Relaxed structures: Na5InF8

In Na5InF8, every Na atom was replaced by Cu or Au. Each began in the structure of Na5InF8, and the atoms and the lattice relaxed within its symmetry.

Na5InF8 (R-3m), relaxed in PBEsol (GPAW):
{"group": "R-3m", "cell": {"a": 6.598, "c": 16.713}, "sites": [["F", "6c", 0, 0, 0.2664], ["F", "18h", 0.0399, 0.5199, 0.2415], ["In", "3b", 0, 0, 0.5], ["Na", "6c", 0, 0, 0.1375], ["Na", "9e", 0, 0.5, 0]]}

Na5InF8 (R-3m), relaxed in LDA (SIESTA):
{"group": "R-3m", "cell": {"a": 6.432, "c": 16.328}, "sites": [["F", "6c", 0, 0, 0.2344], ["F", "18h", 0.036, 0.518, 0.7439], ["In", "3a", 0, 0, 0], ["Na", "6c", 0, 0, 0.3636], ["Na", "9d", 0, 0.5, 0.5]]}

Cu5InF8 (R-3m), unstable to distortion according to a learned potential, relaxed in PBEsol (GPAW):
{"group": "R-3m", "cell": {"a": 5.961, "c": 17.678}, "sites": [["Cu", "6c", 0, 0, 0.3444], ["Cu", "9d", 0, 0.5, 0.5], ["F", "6c", 0, 0, 0.2315], ["F", "18h", 0.0124, 0.5062, 0.7411], ["In", "3a", 0, 0, 0]]}

Cu5InF8 (R-3m), unstable to distortion according to a learned potential, relaxed in LDA (SIESTA):
{"group": "R-3m", "cell": {"a": 5.679, "c": 17.698}, "sites": [["Cu", "6c", 0, 0, 0.346], ["Cu", "9d", 0, 0.5, 0.5], ["F", "6c", 0, 0, 0.2375], ["F", "18h", 0.0103, 0.5052, 0.7467], ["In", "3a", 0, 0, 0]]}

Au5InF8 (R-3m), unstable to distortion according to a learned potential, relaxed in PBEsol (GPAW):
{"group": "R-3m", "cell": {"a": 5.804, "c": 22.469}, "sites": [["Au", "6c", 0, 0, 0.1672], ["Au", "9e", 0, 0.5, 0], ["F", "6c", 0, 0, 0.2608], ["F", "18h", 0.0245, 0.5123, 0.2305], ["In", "3b", 0, 0, 0.5]]}

Au5InF8 (R-3m), unstable to distortion according to a learned potential, relaxed in LDA (SIESTA):
{"group": "R-3m", "cell": {"a": 5.624, "c": 21.794}, "sites": [["Au", "6c", 0, 0, 0.1636], ["Au", "9e", 0, 0.5, 0], ["F", "6c", 0, 0, 0.2572], ["F", "18h", 0.0257, 0.5129, 0.2368], ["In", "3b", 0, 0, 0.5]]}
